Crystal record: LiLaTe2 (P-3m1)

LiLaTe2 was built from NaLaTe2 (P-3m1) by replacing Na by Li.

How was it computed?
VASP relaxed the cell in r2SCAN, with PBE PAW potentials (Li_sv, Te, La), a 520 eV cutoff, Gaussian smearing of 0.02 eV. A copy was also relaxed with PBEsol (Quantum ESPRESSO).

Computing times, on virtual CPUs of a shared Intel Xeon server
Method | k-points | One run
r2SCAN (VASP) | 7×7×4 | not given
PBEsol (Quantum ESPRESSO) | 7×7×4 | 2.1 min on 1 CPU
MS2 (GPAW) | 7×7×4 | not given
MGGAC (VASP) | 7×7×4 | not given
HSE12 (VASP) | 4×4×2 | not given
HSE06 (VASP) | 4×4×2 | not given
G0W0@r2SCAN (VASP) | 4×4×2 | not given
evGW0@r2SCAN (VASP) | 4×4×2 | not given
One run is the wall time to compute the 4-atom cell from scratch, at fixed geometry with those k-points, plus any analysis of its bands, orbitals and charges, which differs between methods.

Spin-orbit coupling is left out of the properties listed below, though the crystal holds Te. For the thermal conductivity, force constants were fitted to randomly displaced supercells, with k-meshes of their own, for the phonons' Boltzmann equation with three-phonon, four-phonon and isotope scattering. The crystal is perfect, ordered and at its 0 K volume, and conduction and scattering by electrons are left out. With PBEsol, half of about 90 measured crystals came within a fifth and nine in ten within a factor of 1.7, not counting the softest and most anharmonic, for which no value is given. Heat that tunnels between modes is added, by Wigner's formula. Where vibrations are sensitive to thermal motion, as here, PBEsol has typically come out a sixth too low.

Where are the atoms?
The crystal is trigonal (P-3m1). Its primitive cell in POSCAR format:
LiLaTe2
1.0
4.4795 0 0
-2.2398 3.8794 0
0 0 7.3677
Li Te La
1 2 1
Direct
0 0 0
0.3333 0.6667 0.2369
0.6667 0.3333 0.7631
0 0 0.5

What does the calculation predict?
Property | Method and value
Band gap (eV) | r2SCAN gives 1.54, PBEsol gives 1.00
Formation energy (eV/atom) | r2SCAN gives −1.591, PBEsol gives −1.318
Volume per atom (Å³) | r2SCAN gives 32.01, PBEsol gives 30.25
Mean lattice thermal conductivity at 300 K (W/(m K)) | PBEsol gives 1.79

In r2SCAN the gap is indirect; the valence edge is mainly Te p; the conduction edge is mainly La d. The self-consistent evGW0@r2SCAN in the program VASP gives a band gap of 2.01 eV. The hybrid HSE12 in the program VASP disagrees on the band gap, giving 1.96 eV.

What is known of its stability?
At 0 K, PBEsol finds no imaginary vibration at the zone centre.